Computed properties of SrCaMg4Bi4 (P2/m)

SrCaMg4Bi4 was derived from SrCaCd4Sb4 (P2/m; itself made from CaCd2As2 by substitution) by replacing Sb by Bi, then replacing Cd by Mg.

We optimised the atoms and lattice with plane-wave PBEsol in VASP, keeping the symmetry. For comparison we relaxed it with the machine-learned potential SevenNet-l3i5.

Computing times, on virtual CPUs of a shared server
Method | k-points | One run
PBEsol (VASP) | 4×6×4 | 6.2 min on 1 CPU
SevenNet-l3i5 | n/a | under 1 s on 1 CPU
One run is the wall time to compute the 10-atom cell from scratch, at fixed geometry with those k-points, plus any analysis of its bands, orbitals and charges, which differs between methods.

Spin-orbit coupling is left out of the properties listed below, though the crystal holds Bi.

data_SrCaMg4Bi4
_symmetry_space_group_name_H-M 'P2/m'
_symmetry_Int_Tables_number 10
_cell_length_a 7.745
_cell_length_b 4.768
_cell_length_c 8.242
_cell_angle_alpha 90
_cell_angle_beta 90.08
_cell_angle_gamma 90
loop_
_atom_site_label
_atom_site_fract_x
_atom_site_fract_y
_atom_site_fract_z
Ca1 0 0.5 0.5
Sr1 0 0 0
Mg1 0.3774 0 0.3335
Mg2 0.6323 0.5 0.1677
Bi1 0.2392 0 0.6612
Bi2 0.2492 0.5 0.1712

Band gap (eV): PBEsol gives 0.48
Formation energy (eV/atom): PBEsol gives −0.591, SevenNet-l3i5 gives −0.538
Volume per atom (Å³): PBEsol gives 30.44, SevenNet-l3i5 gives 31.87
Bulk modulus (GPa): SevenNet-l3i5 gives 34
Harmonic-mean electron mass (m_e): PBEsol gives 0.039
Harmonic-mean hole mass (m_e): PBEsol gives 0.09

In PBEsol the gap is direct; the valence edge is mainly Bi p; the conduction edge is mainly Bi s and Mg s. In GPAW, PBEsol gives a band gap of 0.56 eV.

At 0 K, SevenNet-l3i5 finds no imaginary vibration in a supercell of 80 atoms.